Relaxed structures: Sn2VMo2S10

In Sn2VMo2S10, every S atom was replaced by Se or Te. Each began in the structure of Sn2VMo2S10, and the atoms and the lattice relaxed within its symmetry.

Sn2VMo2Se10 (P-3m1), held on the lattice of Sn2VMo2S10, spin-polarized, relaxed in rVV10:
{"group": "P-3m1", "cell": {"a": 3.492, "c": 28.987}, "sites": [["Mo", "2c", 0, 0, 0.1929], ["Se", "2d", "1/3", "2/3", 0.0514], ["Se", "2d", "1/3", "2/3", 0.2486], ["Se", "2d", "1/3", "2/3", 0.4553], ["Se", "2d", "1/3", "2/3", 0.6645], ["Se", "2d", "1/3", "2/3", 0.8624], ["Sn", "2c", 0, 0, 0.3954], ["V", "1a", 0, 0, 0]]}
